Relaxed structures: TaWSe4

One point defect at a time was put into TaWSe4: Se vacancy (next to 2 Ta and 1 W); W-on-Se antisite (next to 2 Ta and 1 W); W vacancy. The perfect cell has 24 atoms. Its lattice was held, and the atoms relaxed.

TaWSe4 (Pmma), relaxed in rVV10:
{"group": "Pmma", "cell": {"a": 13.054, "b": 3.426, "c": 5.937}, "sites": [["Se", "4i", 0.1228, 0, 0.3296], ["Se", "4j", 0.1182, 0.5, 0.8346], ["Ta", "2e", 0.25, 0, 0.6738], ["W", "2f", 0.25, 0.5, 0.1585]]}

A neutral Se vacancy (next to 2 Ta and 1 W) in TaWSe4 (Pmma), 24-atom cell, relaxed in r2SCAN+rVV10:
23
Lattice="0 6.7591 0 0 -3.3795 -5.8544 -12.9812 0 0" pbc="T T T"
W -9.733 -1.69 -4.957
Se -5.062 -1.69 -4.895
W -9.74 1.69 -4.86
Se -4.859 1.69 -4.875
Se -1.602 1.69 -4.905
Ta -3.223 -0.145 -4.015
Ta -3.223 3.524 -4.015
Se -11.37 -0.024 -3.92
Se -8.112 -0.019 -3.916
Se -11.37 3.404 -3.92
Se -8.112 3.398 -3.916
Se -4.838 0.042 -1.955
Se -4.838 3.337 -1.955
Se -1.617 0.032 -1.918
Ta -9.742 0.065 -1.902
Ta -9.742 3.314 -1.902
Se -1.617 3.348 -1.918
Se -11.474 1.69 -0.957
Se -8.012 1.69 -0.966
Se -11.388 5.069 -0.951
Se -8.101 5.069 -0.955
W -3.24 5.069 -0.998
W -3.224 1.69 -0.8

A neutral Se vacancy (next to 2 Ta and 1 W) in TaWSe4 (Pmma), 24-atom cell, relaxed in rVV10:
23
Lattice="0 6.853 0 0 -3.4265 -5.9368 -13.0543 0 0" pbc="T T T"
W -9.793 -1.713 -5.013
Se -5.119 -1.713 -4.961
Se -1.583 1.713 -4.971
W -9.799 1.713 -4.946
Se -4.898 1.713 -4.942
Ta -3.231 -0.156 -4.078
Ta -3.231 3.583 -4.078
Se -11.464 -0.017 -3.973
Se -8.139 -0.012 -3.969
Se -11.464 3.443 -3.973
Se -8.139 3.438 -3.969
Se -4.876 0.042 -1.983
Se -4.876 3.385 -1.983
Ta -9.802 0.047 -1.931
Se -1.598 0.032 -1.946
Ta -9.802 3.38 -1.931
Se -1.598 3.394 -1.946
Se -11.553 1.713 -0.968
Se -8.053 1.713 -0.978
Se -11.491 5.14 -0.968
Se -8.115 5.14 -0.972
W -3.252 5.14 -1.01
W -3.234 1.713 -0.799

A neutral W-on-Se antisite (next to 2 Ta and 1 W) in TaWSe4 (Pmma), 24-atom cell, relaxed in r2SCAN+rVV10:
24
Lattice="0 6.7591 0 0 -3.3795 -5.8544 -12.9812 0 0" pbc="T T T"
W -1.402 -1.69 -5.052
Se -4.968 -1.69 -4.955
Se -4.848 1.69 -4.964
Se -1.494 1.69 -4.976
W -9.805 1.69 -4.861
W -9.783 -1.69 -4.825
Ta -3.163 -0.079 -4.003
Ta -3.163 3.458 -4.003
Se -11.442 -0.007 -3.874
Se -8.161 0.011 -3.863
Se -11.442 3.387 -3.874
Se -8.161 3.368 -3.863
Se -4.831 -0.024 -1.973
Se -1.529 -0.026 -1.958
Se -4.831 3.403 -1.973
Se -1.529 3.406 -1.958
Ta -9.807 -0.023 -1.867
Ta -9.807 3.403 -1.867
W -3.209 5.069 -1.014
Se -11.48 1.69 -0.872
Se -8.148 1.69 -0.909
W -3.173 1.69 -0.938
Se -11.487 5.069 -0.904
Se -8.114 5.069 -0.906

A neutral W-on-Se antisite (next to 2 Ta and 1 W) in TaWSe4 (Pmma), 24-atom cell, relaxed in rVV10:
24
Lattice="0 6.853 0 0 -3.4265 -5.9368 -13.0543 0 0" pbc="T T T"
W -1.416 -1.713 -5.108
Se -5.036 -1.713 -5.025
Se -4.921 1.713 -5.032
Se -1.497 1.713 -5.044
W -9.818 -1.713 -4.903
W -9.841 1.713 -4.918
Ta -3.2 -0.077 -4.06
Ta -3.2 3.503 -4.06
Se -11.512 -0.011 -3.927
Se -8.164 0.007 -3.918
Se -11.512 3.437 -3.927
Se -8.164 3.42 -3.918
Se -4.898 -0.023 -2.001
Se -1.532 -0.03 -1.992
Se -4.898 3.45 -2.001
Se -1.532 3.456 -1.992
Ta -9.843 -0.008 -1.898
Ta -9.843 3.435 -1.898
W -3.248 5.14 -1.024
Se -11.556 1.713 -0.889
Se -8.143 1.713 -0.925
W -3.203 1.713 -0.948
Se -11.544 5.14 -0.918
Se -8.128 5.14 -0.92

A neutral W vacancy in TaWSe4 (Pmma), 24-atom cell, relaxed in r2SCAN+rVV10:
{"group": "Amm2", "cell": {"a": 12.981, "b": 6.759, "c": 11.709}, "sites": [["Se", "4c", 0.1233, 0, 0.6702], ["Se", "4c", 0.1347, 0, 0.158], ["Se", "4c", 0.3664, 0, 0.8341], ["Se", "4c", 0.3738, 0, 0.3333], ["Se", "8f", 0.1276, 0.2468, 0.9149], ["Se", "8f", 0.3745, 0.2463, 0.5867], ["Ta", "4d", 0, 0.2341, 0.0793], ["Ta", "4e", 0.5, 0.2398, 0.9146], ["W", "2a", 0, 0, 0.8432], ["W", "2b", 0.5, 0, 0.1666], ["W", "2b", 0.5, 0, 0.6755]]}

A neutral W vacancy in TaWSe4 (Pmma), 24-atom cell, relaxed in rVV10:
{"group": "Amm2", "cell": {"a": 13.054, "b": 6.853, "c": 11.874}, "sites": [["Se", "4c", 0.125, 0, 0.6694], ["Se", "4c", 0.1361, 0, 0.1585], ["Se", "4c", 0.3652, 0, 0.8343], ["Se", "4c", 0.3718, 0, 0.3339], ["Se", "8f", 0.129, 0.2477, 0.9142], ["Se", "8f", 0.3726, 0.2468, 0.587], ["Ta", "4d", 0, 0.2344, 0.079], ["Ta", "4e", 0.5, 0.2409, 0.9154], ["W", "2a", 0, 0, 0.8421], ["W", "2b", 0.5, 0, 0.1675], ["W", "2b", 0.5, 0, 0.6751]]}
